Relaxed structures: Y4SnN2S

One point defect at a time was put into Y4SnN2S: N vacancy; Y vacancy (site 1 of 2). The perfect cell has 32 atoms. Its lattice was held, and the atoms relaxed.

A neutral N vacancy in Y4SnN2S (P-6m2), 32-atom cell, relaxed in r2SCAN:
{"group": "P3m1", "cell": {"a": 7.164, "c": 13.931}, "sites": [["N", "1a", 0, 0, 0.727], ["N", "3d", 0.5, 0.0001, 0.7269], ["N", "3d", 0.5004, 0.0009, 0.2732], ["S", "1b", "1/3", "2/3", 0.5013], ["S", "3d", 0.3316, 0.1658, 0.5007], ["Sn", "1c", "2/3", "1/3", 0.9968], ["Sn", "3d", 0.1653, 0.3306, 0.9998], ["Y", "1b", "1/3", "2/3", 0.1789], ["Y", "1b", "1/3", "2/3", 0.8222], ["Y", "1c", "2/3", "1/3", 0.365], ["Y", "1c", "2/3", "1/3", 0.6341], ["Y", "3d", 0.1662, 0.3323, 0.6346], ["Y", "3d", 0.173, 0.346, 0.3678], ["Y", "3d", 0.3327, 0.1664, 0.8226], ["Y", "3d", 0.3485, 0.1742, 0.1752]]}

A neutral N vacancy in Y4SnN2S (P-6m2), 32-atom cell, relaxed in PBEsol:
{"group": "P3m1", "cell": {"a": 7.069, "c": 13.887}, "sites": [["N", "1a", 0, 0, 0.7276], ["N", "3d", 0.5001, 0.0001, 0.7275], ["N", "3d", 0.5005, 0.001, 0.2726], ["S", "1b", "1/3", "2/3", 0.5008], ["S", "3d", 0.3314, 0.1657, 0.5004], ["Sn", "1c", "2/3", "1/3", 0.9974], ["Sn", "3d", 0.1659, 0.3319, 0.9998], ["Y", "1b", "1/3", "2/3", 0.1799], ["Y", "1b", "1/3", "2/3", 0.8207], ["Y", "1c", "2/3", "1/3", 0.3662], ["Y", "1c", "2/3", "1/3", 0.6334], ["Y", "3d", 0.1662, 0.3323, 0.6338], ["Y", "3d", 0.1727, 0.3453, 0.3684], ["Y", "3d", 0.3329, 0.1665, 0.8212], ["Y", "3d", 0.347, 0.1735, 0.1767]]}

A neutral Y vacancy (site 1 of 2) in Y4SnN2S (P-6m2), 32-atom cell, relaxed in r2SCAN:
{"group": "P3m1", "cell": {"a": 7.164, "c": 13.931}, "sites": [["N", "1c", "2/3", "1/3", 0.2779], ["N", "1c", "2/3", "1/3", 0.727], ["N", "3d", 0.1532, 0.3065, 0.2633], ["N", "3d", 0.1665, 0.3331, 0.7276], ["S", "1a", 0, 0, 0.5006], ["S", "3d", 0.5008, 0.0017, 0.5014], ["Sn", "1b", "1/3", "2/3", 0.0019], ["Sn", "3d", 0.3613, 0.1807, 0.0009], ["Y", "1a", 0, 0, 0.1702], ["Y", "1a", 0, 0, 0.8253], ["Y", "1b", "1/3", "2/3", 0.6276], ["Y", "3d", 0.0017, 0.5009, 0.8207], ["Y", "3d", 0.011, 0.5055, 0.1868], ["Y", "3d", 0.3277, 0.1638, 0.3677], ["Y", "3d", 0.336, 0.168, 0.6327]]}

A neutral Y vacancy (site 1 of 2) in Y4SnN2S (P-6m2), 32-atom cell, relaxed in PBEsol:
{"group": "P3m1", "cell": {"a": 7.069, "c": 13.887}, "sites": [["N", "1c", "2/3", "1/3", 0.2777], ["N", "1c", "2/3", "1/3", 0.7273], ["N", "3d", 0.154, 0.308, 0.2637], ["N", "3d", 0.1666, 0.3331, 0.7278], ["S", "1a", 0, 0, 0.5009], ["S", "3d", 0.5003, 0.0007, 0.5012], ["Sn", "1b", "1/3", "2/3", 0.0018], ["Sn", "3d", 0.3582, 0.1791, 0.0007], ["Y", "1a", 0, 0, 0.172], ["Y", "1a", 0, 0, 0.8234], ["Y", "1b", "1/3", "2/3", 0.6278], ["Y", "3d", 0.001, 0.5005, 0.8196], ["Y", "3d", 0.0099, 0.505, 0.1876], ["Y", "3d", 0.3279, 0.164, 0.3685], ["Y", "3d", 0.3358, 0.1679, 0.6318]]}
